Relaxed structures: HfCoGe

Biaxial strain was applied to HfCoGe in the (010) plane. Positive strain is tensile. The atoms and the rest of the lattice relaxed, so that the only stress is the imposed one.

HfCoGe (Pnma), +1.5% biaxial strain in the (010) plane, relaxed in r2SCAN (VASP):
{"group": "Pnma", "cell": {"a": 6.542, "b": 3.834, "c": 7.233}, "sites": [["Co", "4c", 0.1387, 0.25, 0.4282], ["Ge", "4c", 0.2285, 0.75, 0.6046], ["Hf", "4c", 0.011, 0.25, 0.7995]]}

HfCoGe (Pnma), +1.5% biaxial strain in the (010) plane, relaxed in PBEsol (VASP):
{"group": "Pnma", "cell": {"a": 6.503, "b": 3.816, "c": 7.207}, "sites": [["Co", "4c", 0.1406, 0.25, 0.4285], ["Ge", "4c", 0.2278, 0.75, 0.6058], ["Hf", "4c", 0.0116, 0.25, 0.8012]]}

HfCoGe (Pnma), +3% biaxial strain in the (010) plane, relaxed in r2SCAN (VASP):
{"group": "Pnma", "cell": {"a": 6.639, "b": 3.781, "c": 7.34}, "sites": [["Co", "4c", 0.1363, 0.25, 0.4264], ["Ge", "4c", 0.2295, 0.75, 0.6047], ["Hf", "4c", 0.0138, 0.25, 0.8003]]}

HfCoGe (Pnma), +3% biaxial strain in the (010) plane, relaxed in PBEsol (VASP):
{"group": "Pnma", "cell": {"a": 6.599, "b": 3.76, "c": 7.314}, "sites": [["Co", "4c", 0.1382, 0.25, 0.4267], ["Ge", "4c", 0.2287, 0.75, 0.6061], ["Hf", "4c", 0.0145, 0.25, 0.8024]]}

HfCoGe (Pnma), +4.5% biaxial strain in the (010) plane, relaxed in r2SCAN (VASP):
{"group": "Pnma", "cell": {"a": 6.736, "b": 3.726, "c": 7.447}, "sites": [["Co", "4c", 0.1343, 0.25, 0.4245], ["Ge", "4c", 0.2302, 0.75, 0.605], ["Hf", "4c", 0.0165, 0.25, 0.8017]]}

HfCoGe (Pnma), +4.5% biaxial strain in the (010) plane, relaxed in PBEsol (VASP):
{"group": "Pnma", "cell": {"a": 6.695, "b": 3.697, "c": 7.42}, "sites": [["Co", "4c", 0.136, 0.25, 0.4248], ["Ge", "4c", 0.2298, 0.75, 0.6064], ["Hf", "4c", 0.0175, 0.25, 0.804]]}

HfCoGe (Pnma), +4.5% biaxial strain in the (010) plane, other dimensions held, relaxed in r2SCAN (VASP):
{"group": "Pnma", "cell": {"a": 6.736, "b": 3.887, "c": 7.447}, "sites": [["Co", "4c", 0.1328, 0.25, 0.4265], ["Ge", "4c", 0.2307, 0.75, 0.6021], ["Hf", "4c", 0.0113, 0.25, 0.7946]]}

HfCoGe (Pnma), +4.5% biaxial strain in the (010) plane, other dimensions held, relaxed in PBEsol (VASP):
{"group": "Pnma", "cell": {"a": 6.695, "b": 3.873, "c": 7.42}, "sites": [["Co", "4c", 0.1353, 0.25, 0.4268], ["Ge", "4c", 0.2296, 0.75, 0.6033], ["Hf", "4c", 0.0115, 0.25, 0.7966]]}
